Relaxed structures: SrMg2AuGa

In SrMg2AuGa, one Mg atom in 10 was replaced by Ca, Zn or Ag. All runs used one cell of 25 atoms, in which the atoms and the lattice relaxed.

SrMg2AuGa (I4mm), relaxed in r2SCAN:
{"group": "I4mm", "cell": {"a": 4.478, "c": 11.91}, "sites": [["Au", "2a", 0, 0, 0.389], ["Ga", "2a", 0, 0, 0.607], ["Mg", "4b", 0, 0.5, 0.2512], ["Sr", "2a", 0, 0, 0.0014]]}

SrMg2AuGa (I4mm), relaxed in HSE06:
{"group": "I4mm", "cell": {"a": 4.5, "c": 12.007}, "sites": [["Au", "2a", 0, 0, 0.3894], ["Ga", "2a", 0, 0, 0.6063], ["Mg", "4b", 0, 0.5, 0.2513], ["Sr", "2a", 0, 0, 0.0017]]}

Ca substituting for Mg in SrMg2AuGa (I4mm), 1 in 10, relaxed in r2SCAN:
25
Lattice="6.7401 2.2561 -6.047 2.2423 -6.755 -6.047 -2.2423 6.755 -6.047" pbc="T T T"
Mg 6.741 -0.016 -15.083
Mg 4.576 2.212 -15.147
Sr 4.513 0.054 -12.155
Sr 4.496 4.503 -12.073
Au 6.883 -2.236 -10.806
Au 2.216 2.259 -10.741
Au 2.282 6.752 -10.741
Ca 4.491 -2.249 -9.182
Mg 2.164 0.044 -9.1
Mg 6.814 0.069 -9.076
Mg 4.468 2.208 -9.109
Mg 2.249 4.506 -9.095
Mg -0.001 2.272 -9.036
Ga 4.491 -4.554 -7.289
Ga 0 0 -7.313
Ga 4.492 0.055 -7.289
Ga 0.053 4.549 -7.333
Ga 4.445 4.462 -7.333
Sr 2.227 2.202 -6.108
Sr 2.244 -2.247 -6.026
Au -0.143 4.492 -4.759
Au 0 0 -4.705
Mg 2.272 0.048 -3.062
Mg -0.074 2.187 -3.029
Sr 0 0 -0.009

Ca substituting for Mg in SrMg2AuGa (I4mm), 1 in 10, relaxed in PBEsol:
25
Lattice="6.6737 2.2274 -6.0559 2.2199 -6.668 -6.0559 -2.2199 6.668 -6.0559" pbc="T T T"
Mg 4.53 2.192 -15.171
Mg 6.669 -0.018 -15.107
Ga 2.23 2.177 -13.344
Sr 4.473 0.048 -12.162
Sr 4.453 4.447 -12.085
Au 6.814 -2.209 -10.827
Au 2.193 2.226 -10.771
Au 2.261 6.669 -10.771
Ca 4.447 -2.22 -9.193
Mg 2.144 0.035 -9.115
Mg 6.745 0.061 -9.095
Mg 0.005 2.245 -9.051
Mg 4.424 2.178 -9.135
Mg 2.227 4.448 -9.117
Ga 0 0 -7.306
Ga 4.444 0.05 -7.288
Ga 4.398 4.395 -7.328
Ga 0.056 4.5 -7.328
Sr 2.201 2.18 -6.106
Sr 2.22 -2.22 -6.029
Au -0.141 4.436 -4.772
Au 0 0 -4.725
Mg 2.25 0.049 -3.079
Mg -0.072 2.167 -3.04
Sr 0 0 -0.001

Ca substituting for Mg in SrMg2AuGa (I4mm), 1 in 10, relaxed in HSE06:
25
Lattice="6.773 2.2632 -6.1117 2.2521 -6.7728 -6.1117 -2.2521 6.7728 -6.1117" pbc="T T T"
Mg 4.603 2.219 -15.308
Mg 6.769 -0.018 -15.24
Ga 2.259 2.207 -13.47
Sr 4.542 0.06 -12.29
Sr 4.52 4.516 -12.202
Au 6.93 -2.242 -10.926
Au 2.227 2.266 -10.864
Au 2.294 6.77 -10.864
Ca 4.513 -2.255 -9.289
Mg 2.17 0.044 -9.196
Mg 6.853 0.069 -9.172
Mg 4.489 2.213 -9.214
Mg 2.26 4.518 -9.194
Mg 0.004 2.281 -9.128
Ga 0 0 -7.381
Ga 4.514 0.056 -7.358
Ga 4.459 4.462 -7.396
Ga 0.062 4.574 -7.396
Sr 2.231 2.204 -6.179
Sr 2.253 -2.253 -6.09
Au 0 0 -4.762
Au -0.157 4.505 -4.814
Mg 2.284 0.05 -3.102
Mg -0.08 2.194 -3.06
Sr 0 0 -0.008

Zn substituting for Mg in SrMg2AuGa (I4mm), 1 in 10, relaxed in r2SCAN:
25
Lattice="6.7991 2.1865 -5.9298 2.2662 -6.559 -5.9298 -2.2662 6.559 -5.9298" pbc="T T T"
Mg 6.796 0.007 -14.884
Mg 4.503 2.21 -14.812
Sr 4.546 4.372 -11.887
Sr 4.524 -0.016 -11.846
Au 2.276 2.183 -10.561
Au 2.257 6.563 -10.561
Au 2.319 -2.181 -10.533
Au 6.747 -2.191 -10.533
Mg 0.003 2.179 -8.955
Zn 4.533 -2.186 -8.854
Mg 2.296 -0.023 -8.882
Mg 6.769 -0.034 -8.885
Mg 4.539 2.196 -8.924
Mg 2.266 4.373 -8.89
Ga 4.532 -4.299 -7.232
Ga 4.533 -0.073 -7.232
Ga 0 0 -7.202
Ga -0.009 4.358 -7.203
Ga 4.542 4.388 -7.203
Sr 2.254 -2.186 -5.957
Sr 2.275 2.203 -5.916
Au 0 0 -4.607
Mg 2.26 -0.009 -2.994
Mg 0.031 2.221 -2.955
Sr 0 0 -0.028

Zn substituting for Mg in SrMg2AuGa (I4mm), 1 in 10, relaxed in PBEsol:
25
Lattice="6.7014 2.1707 -5.9369 2.235 -6.5157 -5.9369 -2.235 6.5157 -5.9369" pbc="T T T"
Mg 6.703 0.007 -14.911
Mg 4.431 2.197 -14.84
Sr 4.459 -0.009 -11.86
Sr 4.484 4.341 -11.894
Au 2.304 -2.168 -10.557
Au 6.632 -2.177 -10.557
Au 2.246 2.168 -10.581
Au 2.22 6.519 -10.581
Mg -0.002 2.164 -8.974
Zn 4.468 -2.173 -8.879
Mg 2.271 -0.026 -8.903
Mg 6.666 -0.037 -8.904
Mg 4.476 2.179 -8.932
Mg 2.233 4.343 -8.907
Ga 4.466 -4.259 -7.217
Ga 4.47 -0.086 -7.217
Ga 0 0 -7.2
Ga -0.013 4.329 -7.191
Ga 4.479 4.358 -7.191
Sr 2.217 -2.17 -5.957
Sr 2.242 2.18 -5.923
Au 0 0 -4.626
Mg 2.225 -0.008 -2.996
Mg 0.035 2.208 -2.968
Sr 0 0 -0.019

Zn substituting for Mg in SrMg2AuGa (I4mm), 1 in 10, relaxed in HSE06:
25
Lattice="6.8931 2.1791 -5.9852 2.2952 -6.5292 -5.9852 -2.2952 6.5292 -5.9852" pbc="T T T"
Mg 6.892 0.013 -15.04
Mg 4.568 2.204 -14.932
Sr 4.583 -0.015 -11.96
Sr 4.613 4.353 -11.996
Au 2.306 2.172 -10.661
Au 2.292 6.536 -10.661
Au 2.342 -2.171 -10.647
Au 6.846 -2.179 -10.647
Mg 0.001 2.166 -9.055
Zn 4.594 -2.175 -8.977
Mg 6.862 -0.035 -8.95
Mg 4.601 2.182 -9.021
Mg 2.299 4.354 -8.953
Mg 2.325 -0.025 -8.947
Ga 4.593 -4.274 -7.282
Ga 4.595 -0.076 -7.282
Ga 0 0 -7.254
Ga -0.01 4.334 -7.267
Ga 4.608 4.374 -7.267
Sr 2.28 -2.174 -6.011
Sr 2.31 2.194 -5.975
Au 0 0 -4.652
Mg 2.292 -0.003 -3.036
Mg 0.031 2.214 -2.965
Sr 0 0 -0.037

Ag substituting for Mg in SrMg2AuGa (I4mm), 1 in 10, relaxed in r2SCAN:
25
Lattice="6.809 2.1737 -5.988 2.2698 -6.5214 -5.988 -2.2698 6.5214 -5.988" pbc="T T T"
Mg 6.781 0.021 -15.025
Mg 4.496 2.226 -14.953
Sr 4.541 -0.036 -11.96
Sr 4.552 4.343 -11.984
Au 2.217 -2.164 -10.703
Au 6.861 -2.184 -10.703
Au 2.289 2.158 -10.655
Au 2.25 6.537 -10.655
Mg 2.313 -0.053 -8.965
Mg 6.765 -0.064 -8.978
Mg 0.028 2.152 -9.037
Mg 4.552 2.176 -9.027
Mg 2.27 4.348 -8.982
Ag 4.539 -2.174 -8.862
Ga 4.539 -4.332 -7.259
Ga 0 0 -7.261
Ga 4.54 -0.016 -7.259
Ga -0.01 4.34 -7.308
Ga 4.549 4.355 -7.308
Sr 2.257 -2.17 -5.996
Sr 2.268 2.21 -5.972
Au 0 0 -4.655
Mg 2.257 -0.002 -3.039
Mg 0.044 2.237 -2.99
Sr 0 0 -0.037

Ag substituting for Mg in SrMg2AuGa (I4mm), 1 in 10, relaxed in PBEsol:
25
Lattice="6.7134 2.155 -6.0032 2.2357 -6.4583 -6.0032 -2.2357 6.4583 -6.0032" pbc="T T T"
Mg 6.689 0.032 -15.081
Mg 4.417 2.218 -14.996
Sr 4.472 -0.033 -11.986
Sr 4.489 4.303 -12.004
Au 6.742 -2.162 -10.745
Au 2.207 -2.141 -10.745
Au 2.263 2.135 -10.688
Au 2.214 6.479 -10.688
Mg 0.025 2.123 -9.078
Mg 2.296 -0.063 -8.993
Mg 6.656 -0.074 -9.01
Mg 4.494 2.161 -9.047
Mg 2.239 4.307 -9.009
Ag 4.475 -2.152 -8.895
Ga 4.472 -4.274 -7.256
Ga 0 0 -7.263
Ga 4.477 -0.03 -7.256
Ga -0.017 4.283 -7.31
Ga 4.495 4.33 -7.31
Sr 2.224 -2.147 -6.001
Sr 2.242 2.188 -5.983
Au 0 0 -4.677
Mg 2.219 -0.006 -3.044
Mg 0.058 2.229 -3.007
Sr 0 0 -0.033

Ag substituting for Mg in SrMg2AuGa (I4mm), 1 in 10, relaxed in HSE06:
25
Lattice="6.9237 2.1636 -6.0457 2.3004 -6.4673 -6.0457 -2.3004 6.4673 -6.0457" pbc="T T T"
Mg 6.892 0.039 -15.194
Mg 4.572 2.217 -15.072
Sr 4.611 -0.032 -12.075
Sr 4.63 4.312 -12.097
Au 6.982 -2.162 -10.819
Au 2.242 -2.142 -10.819
Au 2.327 2.141 -10.763
Au 2.296 6.49 -10.763
Mg 0.032 2.125 -9.148
Mg 4.627 2.162 -9.133
Ag 4.612 -2.152 -8.988
Mg 2.351 -0.053 -9.026
Mg 6.877 -0.064 -9.043
Mg 2.312 4.315 -9.044
Ga -0.005 4.294 -7.373
Ga 4.628 4.337 -7.373
Ga 4.61 -4.292 -7.318
Ga 0 0 -7.31
Ga 4.614 -0.011 -7.318
Sr 2.294 -2.148 -6.051
Sr 2.313 2.196 -6.029
Au 0 0 -4.698
Mg 2.296 0.002 -3.088
Mg 0.047 2.227 -2.997
Sr 0 0 -0.055
